Relaxed structures: CuGaSe2

One point defect at a time was put into CuGaSe2: Cu vacancy; Ga-on-Cu antisite; Se vacancy. The perfect cell has 32 atoms. Its lattice was held, and the atoms relaxed.

A neutral Cu vacancy in CuGaSe2 (I-42d), 32-atom cell, relaxed in PBEsol (GPAW):
{"group": "I-4", "cell": {"a": 7.905, "c": 22.234}, "sites": [["Cu", "2a", 0, 0, 0], ["Cu", "2b", 0, 0, 0.5], ["Cu", "2d", 0, 0.5, 0.75], ["Cu", "8g", 0.2408, 0.7491, 0.3724], ["Ga", "4e", 0, 0, 0.254], ["Ga", "4f", 0, 0.5, 0.5002], ["Ga", "8g", 0.2451, 0.2483, 0.3729], ["Se", "8g", 0, 0.7337, 0.3081], ["Se", "8g", 0.0039, 0.2457, 0.0631], ["Se", "8g", 0.0061, 0.7476, 0.8124], ["Se", "8g", 0.0064, 0.2448, 0.5634]]}
